Crystal record: Ba4Zn3F14 (P-62m)

This crystal was derived from Sr4Zn3F14 (Cm) by replacing Sr by Ba.

The geometry is from r2SCAN (VASP, 520 eV cutoff) under symmetry constraints. Single-point runs followed with the hybrid HSE06 (VASP). Values from PBEsol (VASP) and the machine-learned potential SevenNet-0+D3(BJ) follow a separate relaxation.

Computing times, on virtual CPUs of a shared Intel Xeon server
Method | k-points | One run
r2SCAN (VASP) | 4×4×3 | not given
r2SCAN (GPAW) | 4×4×3 | 14 min on 6 CPUs
PBEsol (VASP) | 4×4×3 | not given
MS-B86bl (VASP) | 4×4×3 | not given
GLLB-SC (GPAW) | 4×4×3 | 10 min on 2 CPUs
B3PW91 (VASP) | 2×2×2 | not given
HSE06 (VASP) | 2×2×2 | not given
HSE06+BSE (VASP) | 3×3×3 | not given
SevenNet-0+D3(BJ) | n/a | under 1 s on 1 CPU
One run is the wall time to compute the 21-atom cell from scratch, at fixed geometry with those k-points, plus any analysis of its bands, orbitals and charges, which differs between methods. The time of a method with +BSE in its name includes its semilocal bands and screening, but not the run whose gap it borrows.

{"space_group": "P-62m (No. 189)", "abc_angstrom": [7.078, 7.078, 7.435], "angles": [90, 90, 120], "sites": [["F", "3g", 0, 0.7502, 0.5], ["F", "3f", 0, 0.7301, 0], ["F", "6i", 0, 0.3941, 0.2466], ["F", "2d", 0.3333, 0.6667, 0.5], ["Zn", "3g", 0, 0.4706, 0.5], ["Ba", "2e", 0, 0, 0.2429], ["Ba", "2c", 0.3333, 0.6667, 0]]}

Zn has 5 F at 1.96 to 2.05 Å.

Property | r2SCAN | HSE06 | PBEsol | SevenNet-0+D3(BJ)
Band gap (eV) | 5.66 | 7.36 | 4.87 | n/a
Formation energy (eV/atom) | −3.524 | n/a | −3.232 | −3.234
Volume per atom (Å³) | 15.36 | n/a | 15.13 | 15.87
Bulk modulus (GPa) | n/a | n/a | n/a | 63
Harmonic-mean electron mass (m_e) | 0.585 | n/a | 0.566 | n/a

In r2SCAN the gap is nearly direct; the valence edge is mainly F p and Zn d; the conduction edge is mainly Zn s and F s. Excitons were added by the Bethe-Salpeter equation (HSE06+BSE, in VASP), on PBEsol bands moved rigidly to the gap of HSE06. In tests, such excitons' binding energies lay up to 35% above those of published calculations. The ions are held still. In a polar crystal their screening weakens the real binding, at times severalfold if it is well under 1 eV. The equation's k-mesh and limited bands can put its refractive index 5% off, or 10% near the absorption edge. HSE06's gap is often 1 to 3 eV too narrow in a wide-gap crystal, and about 1 eV in a thin film, which puts the excitons too low by as much, and an index up to 15% too high. In HSE06+BSE, the lowest direct exciton's binding energy is 1.69 eV, the lowest bright exciton's energy is 6.22 eV and the mean refractive index at 589 nm is 1.59. The binding energy counts from the smallest direct gap, and that exciton is dark or weak.

At 0 K, SevenNet-0+D3(BJ) finds no imaginary vibration at the zone centre.